Relaxed structures: CoSi2

In CoSi2, one Co atom in 8 was replaced by Cu or Pt. All runs used one cell of 24 atoms, in which the atoms and the lattice relaxed.

Cu substituting for Co in CoSi2 (Fm-3m), 1 in 8, relaxed in PBE:
{"group": "Fm-3m", "cell": {"a": 10.763}, "sites": [["Co", "4b", 0, 0, 0.5], ["Co", "24d", 0, 0.25, 0.25], ["Cu", "4a", 0, 0, 0], ["Si", "32f", 0.1242, 0.1242, 0.3758], ["Si", "32f", 0.1289, 0.1289, 0.1289]]}

Pt substituting for Co in CoSi2 (Fm-3m), 1 in 8, relaxed in PBE:
{"group": "Fm-3m", "cell": {"a": 10.825}, "sites": [["Co", "4b", 0, 0, 0.5], ["Co", "24d", 0, 0.25, 0.25], ["Pt", "4a", 0, 0, 0], ["Si", "32f", 0.124, 0.124, 0.376], ["Si", "32f", 0.132, 0.132, 0.132]]}
